Relaxed structures: HfGeN2O

In HfGeN2O, one N atom in 14 (next to 2 Ge and 1 Hf) was replaced by S or Sb. All runs used one cell of 35 atoms, in which the atoms and the lattice relaxed.

HfGeN2O (Cm), relaxed in PBEsol:
{"group": "Cm", "cell": {"a": 11.377, "b": 3.215, "c": 5.395, "beta": 117.77}, "sites": [["Ge", "2a", 0.3174, 0, 0.5556], ["Hf", "2a", 0.1796, 0.5, 0.9213], ["N", "2a", 0.2385, 0, 0.1697], ["N", "2a", 0.2737, 0.5, 0.6745], ["O", "2a", 0.4908, 0, 0.6793]]}

HfGeN2O (started in Cm), relaxed in HISS:
35
Lattice="2.5151 6.425 -4.7424 -0.6674 -1.6053 -9.4066 -8.2199 1.6085 4.8186" pbc="T T T"
O 0.998 3.215 -12.761
N -2.965 4.821 -9.958
Ge -2.96 3.214 -8.999
O -1.518 0.002 -8.019
O -1.519 3.215 -8.02
N 1.297 4.819 -7.967
N -4.405 3.214 -7.89
N -4.406 6.427 -7.89
Hf 0.286 3.212 -7.353
Hf -5.416 1.608 -7.276
Hf -5.417 4.821 -7.276
N 0.221 3.213 -5.293
N 0.22 6.426 -5.293
N -5.481 1.608 -5.216
N -5.482 4.821 -5.216
Ge -5.476 0.002 -4.257
Ge 0.226 1.607 -4.334
Ge -5.477 3.215 -4.257
Ge 0.225 4.819 -4.334
Ge -5.478 6.428 -4.258
O -4.036 0.003 -3.277
O -4.037 3.215 -3.278
O -4.038 6.428 -3.278
N -1.219 1.607 -3.225
N -1.22 4.819 -3.225
N -6.922 3.215 -3.148
Hf -2.23 0 -2.611
Hf -2.231 3.213 -2.611
Hf -2.232 6.425 -2.611
Hf -7.933 1.608 -2.534
N -2.296 3.213 -0.551
N -7.998 1.609 -0.474
Ge -2.291 1.607 0.408
N -3.737 1.607 1.517
O -6.554 3.216 1.464

S substituting for N (next to 2 Ge and 1 Hf) in HfGeN2O (Cm), 1 in 14, relaxed in PBEsol:
35
Lattice="2.4589 6.6321 -4.7756 -0.6978 -1.642 -9.4768 -8.1751 1.6868 4.8162" pbc="T T T"
O 0.911 3.638 -12.789
N -2.895 4.95 -10.055
Ge -2.983 3.34 -9.093
O -1.702 0.114 -8.053
N 1.182 4.886 -8.092
N -4.476 3.342 -8.015
O -1.599 3.314 -7.987
N -4.47 6.586 -8.043
Hf 0.214 3.278 -7.378
Hf -5.47 4.961 -7.356
Hf -5.443 1.716 -7.337
N -5.415 1.515 -5.287
N 0.29 3.624 -5.336
N -5.422 4.706 -5.304
Ge 0.199 5.228 -4.396
Ge -5.402 -0.083 -4.304
Ge 0.25 2.108 -4.268
Ge -5.493 3.124 -4.326
Ge -5.461 6.241 -4.252
O -3.964 -0.057 -3.274
N -1.29 1.777 -3.309
N -7.039 3.284 -3.314
N -1.291 5.05 -3.31
O -4.126 3.134 -3.214
O -4.12 6.248 -3.075
Hf -8.005 1.612 -2.855
Hf -2.136 0.021 -2.715
Hf -2.302 3.399 -2.671
Hf -2.28 6.644 -2.633
N -2.236 0.161 -0.655
N -2.278 3.392 -0.616
S -7.539 1.712 -0.452
Ge -2.392 1.765 0.31
N -3.924 1.696 1.355
O -6.588 3.787 1.725

S substituting for N (next to 2 Ge and 1 Hf) in HfGeN2O (Cm), 1 in 14, relaxed in r2SCAN:
35
Lattice="2.449 6.6453 -4.7796 -0.6839 -1.6382 -9.469 -8.1664 1.6995 4.8207" pbc="T T T"
O 0.918 3.675 -12.79
N -2.892 4.969 -10.043
Ge -2.972 3.359 -9.084
O -1.695 0.129 -8.053
N 1.186 4.887 -8.093
O -1.593 3.331 -7.988
N -4.458 3.358 -8.009
N -4.453 6.603 -8.031
Hf 0.221 3.282 -7.371
Hf -5.424 1.731 -7.326
Hf -5.457 4.977 -7.347
N -5.408 1.521 -5.272
N 0.287 3.65 -5.327
N -5.422 4.706 -5.293
Ge 0.195 5.254 -4.395
Ge -5.385 -0.077 -4.292
Ge 0.254 2.132 -4.265
Ge -5.487 3.13 -4.314
Ge -5.459 6.251 -4.256
O -3.942 -0.049 -3.284
N -1.276 1.794 -3.304
N -7.027 3.289 -3.305
N -1.288 5.074 -3.311
O -4.122 3.142 -3.215
O -4.121 6.259 -3.091
Hf -7.988 1.617 -2.843
Hf -2.114 0.024 -2.717
Hf -2.296 3.414 -2.669
Hf -2.283 6.665 -2.634
N -2.234 0.171 -0.652
N -2.282 3.406 -0.61
S -7.554 1.732 -0.428
Ge -2.393 1.776 0.31
N -3.919 1.707 1.353
O -6.579 3.832 1.723

S substituting for N (next to 2 Ge and 1 Hf) in HfGeN2O (Cm), 1 in 14, relaxed in HSE06:
35
Lattice="2.4674 6.6626 -4.7832 -0.686 -1.6497 -9.4847 -8.174 1.689 4.8313" pbc="T T T"
O 0.947 3.651 -12.838
N -2.905 4.969 -10.046
Ge -2.975 3.355 -9.088
O -1.665 0.11 -8.126
N 1.211 4.891 -8.067
O -1.574 3.32 -8.024
N -4.447 3.358 -7.994
N -4.43 6.608 -8.026
Hf 0.226 3.286 -7.365
Hf -5.416 1.723 -7.329
Hf -5.442 4.985 -7.347
N -5.437 1.517 -5.269
N 0.262 3.645 -5.318
N -5.432 4.717 -5.289
Ge 0.203 5.254 -4.392
Ge -5.392 -0.089 -4.296
Ge 0.246 2.123 -4.269
Ge -5.48 3.134 -4.317
Ge -5.459 6.251 -4.244
O -3.931 -0.059 -3.321
N -1.26 1.792 -3.272
O -4.092 3.148 -3.253
N -7.004 3.297 -3.29
N -1.263 5.083 -3.284
O -4.09 6.285 -3.124
Hf -7.976 1.618 -2.877
Hf -2.116 0.017 -2.711
Hf -2.281 3.42 -2.66
Hf -2.261 6.679 -2.624
N -2.27 0.157 -0.646
N -2.314 3.411 -0.6
S -7.657 1.713 -0.442
Ge -2.397 1.771 0.308
N -3.895 1.706 1.388
O -6.562 3.775 1.679

Sb substituting for N (next to 2 Ge and 1 Hf) in HfGeN2O (Cm), 1 in 14, relaxed in PBEsol:
35
Lattice="2.4194 6.6189 -4.7667 -0.8337 -1.6381 -9.5363 -8.1112 1.6531 4.7284" pbc="T T T"
O 0.683 3.582 -12.824
N -2.994 4.864 -10.126
Ge -3.146 3.283 -9.117
O -1.707 0.074 -8.31
N -4.594 6.403 -8.216
N 1.062 4.936 -8.087
N -4.639 3.285 -8.024
O -1.755 3.295 -8.023
Hf 0.067 3.32 -7.392
Hf -5.641 4.932 -7.41
Hf -5.627 1.686 -7.344
N -5.372 4.815 -5.356
N 0.081 6.725 -5.419
N 0.213 3.553 -5.327
N -5.798 1.553 -5.238
Ge -5.465 -0.158 -4.391
Ge -5.48 3.255 -4.386
Ge 0.134 5.147 -4.389
Ge 0.245 1.983 -4.314
Ge -5.453 6.365 -4.3
Hf -7.912 1.611 -3.642
N -7.062 3.438 -3.492
O -4.031 -0.024 -3.398
N -1.303 1.725 -3.313
O -4.112 3.082 -3.31
N -1.364 4.997 -3.317
O -4.201 6.242 -3.003
Hf -2.23 0.032 -2.723
Hf -2.313 3.345 -2.674
Hf -2.333 6.591 -2.625
Sb -6.922 1.665 -0.982
N -2.345 3.346 -0.609
Ge -2.411 1.715 0.323
N -3.858 1.681 1.481
O -6.605 3.748 1.707

Sb substituting for N (next to 2 Ge and 1 Hf) in HfGeN2O (Cm), 1 in 14, relaxed in HSE06:
35
Lattice="2.4231 6.6333 -4.783 -0.8172 -1.6432 -9.562 -8.112 1.6599 4.755" pbc="T T T"
O 0.722 3.594 -12.904
N -2.995 4.886 -10.14
Ge -3.13 3.296 -9.141
O -1.702 0.074 -8.369
N -4.565 6.432 -8.23
O -1.727 3.29 -8.078
N 1.084 4.93 -8.085
N -4.603 3.305 -8.034
Hf -5.59 1.698 -7.361
Hf 0.082 3.309 -7.402
Hf -5.614 4.954 -7.427
N -5.396 4.819 -5.359
N 0.059 6.736 -5.428
N -5.756 1.557 -5.254
N 0.188 3.558 -5.324
Ge -5.452 -0.149 -4.395
Ge -5.476 3.256 -4.396
Ge 0.133 5.159 -4.398
Ge 0.243 2.002 -4.298
Ge -5.453 6.356 -4.289
Hf -7.907 1.616 -3.613
N -7.043 3.434 -3.485
O -4.008 -0.03 -3.43
O -4.092 3.103 -3.356
N -1.288 1.731 -3.289
N -1.338 5.014 -3.299
O -4.179 6.24 -3.032
Hf -2.217 0.024 -2.721
Hf -2.307 3.358 -2.673
Hf -2.318 6.609 -2.622
Sb -6.969 1.671 -0.93
N -2.375 3.359 -0.602
Ge -2.423 1.721 0.32
N -3.849 1.687 1.494
O -6.587 3.773 1.711
